Relaxed structures: Zn5Se2Te3

In Zn5Se2Te3, one Zn atom in 15 (site 1 of 5) was replaced by Al, Ga or In. All runs used one cell of 30 atoms, in which the atoms and the lattice relaxed.

Zn5Se2Te3 (Cm), relaxed in PBE (GPAW):
{"group": "Cm", "cell": {"a": 7.351, "b": 4.245, "c": 17.453, "beta": 98.09}, "sites": [["Se", "2a", 0.1479, 0, 0.4437], ["Se", "2a", 0.2525, 0.5, 0.2573], ["Te", "2a", 0.0468, 0.5, 0.6406], ["Te", "2a", 0.3528, 0, 0.0584], ["Te", "2a", 0.4497, 0.5, 0.8494], ["Zn", "2a", 0.1, 0, 0.2998], ["Zn", "2a", 0.2046, 0.5, 0.1138], ["Zn", "2a", 0.3016, 0, 0.9048], ["Zn", "2a", 0.3986, 0.5, 0.6958], ["Zn", "2a", 0.4954, 0, 0.4864]]}

Al substituting for Zn (site 1 of 5) in Zn5Se2Te3 (Cm), 1 in 15, relaxed in PBE (GPAW):
30
Lattice="-6.4139 3.6937 0.0019 6.422 3.7077 -0.0038 -2.1328 -1.2314 -17.2753" pbc="T T T"
Te -2.139 1.232 -16.236
Te 2.136 1.233 -16.244
Te 0.005 4.933 -16.238
Zn -0.019 -0.011 -15.258
Zn -2.116 3.69 -15.264
Zn 2.145 3.724 -15.266
Se 0.006 0.004 -12.804
Se -2.136 3.701 -12.81
Se 2.146 3.701 -12.812
Zn -4.271 2.463 -12.099
Zn 0.006 2.471 -12.101
Zn 4.288 2.476 -12.103
Se -4.273 2.464 -9.601
Se 0.006 2.469 -9.603
Se 4.287 2.475 -9.606
Zn -2.133 1.235 -8.934
Zn 2.148 1.24 -8.939
Zn 0.011 4.937 -8.935
Te -2.131 1.237 -6.218
Te 2.149 1.241 -6.226
Te 0.014 4.937 -6.22
Zn 0.01 0.005 -5.315
Zn -2.127 3.709 -5.313
Zn 2.156 3.705 -5.315
Te 0.038 0.022 -2.603
Te -2.141 3.67 -2.602
Te 2.116 3.712 -2.603
Al 4.291 2.478 -1.665
Zn -4.271 2.46 -1.594
Zn 0.003 2.473 -1.596

Ga substituting for Zn (site 1 of 5) in Zn5Se2Te3 (Cm), 1 in 15, relaxed in PBE (GPAW):
30
Lattice="-6.4024 3.6956 -0.0004 6.4031 3.6968 0.0007 -2.1358 -1.2331 -17.3273" pbc="T T T"
Te -2.137 1.23 -16.286
Te -0.002 4.927 -16.286
Te 2.132 1.231 -16.24
Zn -0.019 -0.011 -15.301
Zn -2.119 3.684 -15.301
Zn 2.132 3.715 -15.301
Se -0.002 -0.001 -12.842
Se -2.132 3.693 -12.843
Se 2.133 3.699 -12.842
Zn -4.268 2.465 -12.126
Zn 0.001 2.464 -12.126
Zn 4.267 2.464 -12.13
Se -4.27 2.464 -9.63
Se -0.001 2.462 -9.63
Se 4.267 2.464 -9.636
Zn -2.136 1.229 -8.96
Zn 2.135 1.233 -8.959
Zn -0.003 4.928 -8.96
Te -2.134 1.225 -6.25
Te 2.143 1.237 -6.249
Te -0.006 4.932 -6.249
Zn 0.007 0.004 -5.333
Zn -2.133 3.689 -5.331
Zn 2.129 3.701 -5.33
Te 0.063 0.036 -2.636
Te -2.134 3.624 -2.634
Te 2.072 3.732 -2.634
Ga 4.269 2.465 -1.658
Zn -4.269 2.464 -1.597
Zn 0 2.464 -1.596

In substituting for Zn (site 1 of 5) in Zn5Se2Te3 (Cm), 1 in 15, relaxed in PBE (GPAW):
30
Lattice="-6.4284 3.7102 -0.0001 6.4295 3.7121 0.0002 -2.1436 -1.2376 -17.4164" pbc="T T T"
Te -2.145 1.235 -16.364
Te -0.002 4.947 -16.364
Te 2.141 1.236 -16.178
Zn -0.04 -0.023 -15.341
Zn -2.106 3.686 -15.343
Zn 2.141 3.756 -15.343
Se -0.011 -0.006 -12.883
Se -2.131 3.702 -12.884
Se 2.141 3.726 -12.884
Zn -4.286 2.478 -12.176
Zn 0.005 2.472 -12.176
Zn 4.281 2.472 -12.187
Se -4.287 2.476 -9.677
Se 0.002 2.471 -9.677
Se 4.282 2.472 -9.692
Zn -2.144 1.231 -9.021
Zn 2.147 1.24 -9.014
Zn -0.005 4.95 -9.021
Te -2.142 1.219 -6.309
Te 2.163 1.249 -6.304
Te -0.014 4.958 -6.309
Zn 0.022 0.012 -5.404
Zn -2.14 3.688 -5.401
Zn 2.125 3.725 -5.401
Te 0.159 0.092 -2.706
Te -2.142 3.528 -2.704
Te 1.985 3.803 -2.704
Zn -4.286 2.474 -1.596
Zn 0.001 2.474 -1.596
In 4.287 2.475 -1.646
